Relaxed structures: Sc2InN3

One point defect at a time was put into Sc2InN3: N vacancy (next to 6 Sc); N vacancy (next to 3 In and 3 Sc); F interstitial. The perfect cell has 24 atoms. Its lattice was held, and the atoms relaxed.

A neutral N vacancy (next to 6 Sc) in Sc2InN3 (P-3m1), 24-atom cell, relaxed in PBEsol:
{"group": "P-3m1", "cell": {"a": 6.436, "c": 7.769}, "sites": [["In", "1b", 0, 0, 0.5], ["In", "3f", 0, 0.5, 0.5], ["N", "2d", "1/3", "2/3", 0.3223], ["N", "3e", 0, 0.5, 0], ["N", "6i", 0.1659, 0.3317, 0.676], ["Sc", "2d", "1/3", "2/3", 0.8388], ["Sc", "6i", 0.1716, 0.3432, 0.1697]]}

A neutral N vacancy (next to 3 In and 3 Sc) in Sc2InN3 (P-3m1), 24-atom cell, relaxed in PBEsol:
{"group": "P3m1", "cell": {"a": 6.436, "c": 7.769}, "sites": [["In", "1c", "2/3", "1/3", 0.5034], ["In", "3d", 0.1641, 0.3283, 0.4993], ["N", "1b", "1/3", "2/3", 0.6713], ["N", "1c", "2/3", "1/3", 0.0012], ["N", "3d", 0.166, 0.332, 0.0039], ["N", "3d", 0.3331, 0.1665, 0.6775], ["N", "3d", 0.5016, 0.0033, 0.3238], ["Sc", "1a", 0, 0, 0.8435], ["Sc", "1b", "1/3", "2/3", 0.1634], ["Sc", "3d", 0.0024, 0.5012, 0.8333], ["Sc", "3d", 0.3464, 0.1732, 0.16]]}

A neutral F interstitial in Sc2InN3 (P-3m1), 24-atom cell, relaxed in PBEsol:
{"group": "P3m1", "cell": {"a": 6.436, "c": 7.769}, "sites": [["F", "1a", 0, 0, 0.9222], ["In", "1b", "1/3", "2/3", 0.4915], ["In", "3d", 0.336, 0.168, 0.4952], ["N", "1a", 0, 0, 0.6362], ["N", "1b", "1/3", "2/3", 0.9892], ["N", "1c", "2/3", "1/3", 0.3319], ["N", "3d", 0.0056, 0.5028, 0.674], ["N", "3d", 0.1677, 0.3354, 0.3168], ["N", "3d", 0.3734, 0.1867, 0.008], ["Sc", "1a", 0, 0, 0.1775], ["Sc", "1c", "2/3", "1/3", 0.8392], ["Sc", "3d", 0.1707, 0.3414, 0.8273], ["Sc", "3d", 0.5017, 0.0034, 0.161]]}
